Relaxed structures: Ru2Al3

Films of Ru2Al3 with (001) faces were cut to different thicknesses. Each has the bulk's composition, and bare surfaces. The in-plane lattice was held at the bulk's, and all atoms relaxed.

The (001) surface of Ru2Al3 (I4/mmm), 14.4 Å film, relaxed in PBE (GPAW):
10
Lattice="3.1051 0 0 0 3.1051 0 0 0 25.7449" pbc="T T F"
Al 1.553 1.553 6.569
Ru 0 0 7.741
Al 1.553 1.553 9.312
Ru 0 0 10.812
Al 1.553 1.553 12.085
Al 0 0 13.66
Ru 1.553 1.553 14.933
Al 0 0 16.433
Ru 1.553 1.553 18.003
Al 0 0 19.176
